Relaxed structures: Pb2SSe

Hydrostatic pressure was applied to Pb2SSe. The atoms and the lattice relaxed at each pressure.

Pb2SSe (P4/mmm), relaxed in SCAN (GPAW):
{"group": "P4/mmm", "cell": {"a": 4.284, "c": 6.054}, "sites": [["Pb", "1a", 0, 0, 0], ["Pb", "1d", 0.5, 0.5, 0.5], ["S", "1b", 0, 0, 0.5], ["Se", "1c", 0.5, 0.5, 0]]}

Pb2SSe (P4/mmm), at 1 GPa, relaxed in r2SCAN (VASP):
{"group": "P4/mmm", "cell": {"a": 4.276, "c": 6.043}, "sites": [["Pb", "1a", 0, 0, 0], ["Pb", "1d", 0.5, 0.5, 0.5], ["S", "1b", 0, 0, 0.5], ["Se", "1c", 0.5, 0.5, 0]]}

Pb2SSe (P4/mmm), at 1 GPa, relaxed in PBEsol (VASP):
{"group": "P4/mmm", "cell": {"a": 4.225, "c": 5.971}, "sites": [["Pb", "1a", 0, 0, 0], ["Pb", "1d", 0.5, 0.5, 0.5], ["S", "1b", 0, 0, 0.5], ["Se", "1c", 0.5, 0.5, 0]]}

Pb2SSe (P4/mmm), at 1 GPa, relaxed in PBE (ABINIT):
{"group": "P4/mmm", "cell": {"a": 4.3, "c": 6.078}, "sites": [["Pb", "1a", 0, 0, 0], ["Pb", "1d", 0.5, 0.5, 0.5], ["S", "1b", 0, 0, 0.5], ["Se", "1c", 0.5, 0.5, 0]]}

Pb2SSe (P4/mmm), at 1 GPa, relaxed in LDA (CP2K):
{"group": "P4/mmm", "cell": {"a": 4.159, "c": 5.878}, "sites": [["Pb", "1a", 0, 0, 0], ["Pb", "1d", 0.5, 0.5, 0.5], ["S", "1b", 0, 0, 0.5], ["Se", "1c", 0.5, 0.5, 0]]}

Pb2SSe (P4/mmm), at 2 GPa, relaxed in r2SCAN (VASP):
{"group": "P4/mmm", "cell": {"a": 4.252, "c": 6.01}, "sites": [["Pb", "1a", 0, 0, 0], ["Pb", "1d", 0.5, 0.5, 0.5], ["S", "1b", 0, 0, 0.5], ["Se", "1c", 0.5, 0.5, 0]]}

Pb2SSe (P4/mmm), at 2 GPa, relaxed in PBEsol (VASP):
{"group": "P4/mmm", "cell": {"a": 4.202, "c": 5.939}, "sites": [["Pb", "1a", 0, 0, 0], ["Pb", "1d", 0.5, 0.5, 0.5], ["S", "1b", 0, 0, 0.5], ["Se", "1c", 0.5, 0.5, 0]]}

Pb2SSe (P4/mmm), at 2 GPa, relaxed in PBE (ABINIT):
{"group": "P4/mmm", "cell": {"a": 4.275, "c": 6.042}, "sites": [["Pb", "1a", 0, 0, 0], ["Pb", "1d", 0.5, 0.5, 0.5], ["S", "1b", 0, 0, 0.5], ["Se", "1c", 0.5, 0.5, 0]]}

Pb2SSe (P4/mmm), at 2 GPa, relaxed in SCAN (GPAW):
{"group": "P4/mmm", "cell": {"a": 4.236, "c": 5.986}, "sites": [["Pb", "1a", 0, 0, 0], ["Pb", "1d", 0.5, 0.5, 0.5], ["S", "1b", 0, 0, 0.5], ["Se", "1c", 0.5, 0.5, 0]]}

Pb2SSe (P4/mmm), at 2 GPa, relaxed in LDA (CP2K):
{"group": "P4/mmm", "cell": {"a": 4.139, "c": 5.849}, "sites": [["Pb", "1a", 0, 0, 0], ["Pb", "1d", 0.5, 0.5, 0.5], ["S", "1b", 0, 0, 0.5], ["Se", "1c", 0.5, 0.5, 0]]}

Pb2SSe (P4/mmm), at 3 GPa, relaxed in r2SCAN (VASP):
{"group": "P4/mmm", "cell": {"a": 4.23, "c": 5.979}, "sites": [["Pb", "1a", 0, 0, 0], ["Pb", "1d", 0.5, 0.5, 0.5], ["S", "1b", 0, 0, 0.5], ["Se", "1c", 0.5, 0.5, 0]]}

Pb2SSe (P4/mmm), at 3 GPa, relaxed in PBEsol (VASP):
{"group": "P4/mmm", "cell": {"a": 4.182, "c": 5.91}, "sites": [["Pb", "1a", 0, 0, 0], ["Pb", "1d", 0.5, 0.5, 0.5], ["S", "1b", 0, 0, 0.5], ["Se", "1c", 0.5, 0.5, 0]]}

Pb2SSe (P4/mmm), at 3 GPa, relaxed in PBE (ABINIT):
{"group": "P4/mmm", "cell": {"a": 4.251, "c": 6.008}, "sites": [["Pb", "1a", 0, 0, 0], ["Pb", "1d", 0.5, 0.5, 0.5], ["S", "1b", 0, 0, 0.5], ["Se", "1c", 0.5, 0.5, 0]]}

Pb2SSe (P4/mmm), at 3 GPa, relaxed in LDA (CP2K):
{"group": "P4/mmm", "cell": {"a": 4.12, "c": 5.822}, "sites": [["Pb", "1a", 0, 0, 0], ["Pb", "1d", 0.5, 0.5, 0.5], ["S", "1b", 0, 0, 0.5], ["Se", "1c", 0.5, 0.5, 0]]}

Pb2SSe (P4/mmm), at 4 GPa, relaxed in r2SCAN (VASP):
{"group": "P4/mmm", "cell": {"a": 4.21, "c": 5.951}, "sites": [["Pb", "1a", 0, 0, 0], ["Pb", "1d", 0.5, 0.5, 0.5], ["S", "1b", 0, 0, 0.5], ["Se", "1c", 0.5, 0.5, 0]]}

Pb2SSe (P4/mmm), at 4 GPa, relaxed in PBEsol (VASP):
{"group": "P4/mmm", "cell": {"a": 4.162, "c": 5.883}, "sites": [["Pb", "1a", 0, 0, 0], ["Pb", "1d", 0.5, 0.5, 0.5], ["S", "1b", 0, 0, 0.5], ["Se", "1c", 0.5, 0.5, 0]]}

Pb2SSe (P4/mmm), at 4 GPa, relaxed in PBE (ABINIT):
{"group": "P4/mmm", "cell": {"a": 4.229, "c": 5.976}, "sites": [["Pb", "1a", 0, 0, 0], ["Pb", "1d", 0.5, 0.5, 0.5], ["S", "1b", 0, 0, 0.5], ["Se", "1c", 0.5, 0.5, 0]]}

Pb2SSe (P4/mmm), at 4 GPa, relaxed in LDA (CP2K):
{"group": "P4/mmm", "cell": {"a": 4.102, "c": 5.797}, "sites": [["Pb", "1a", 0, 0, 0], ["Pb", "1d", 0.5, 0.5, 0.5], ["S", "1b", 0, 0, 0.5], ["Se", "1c", 0.5, 0.5, 0]]}
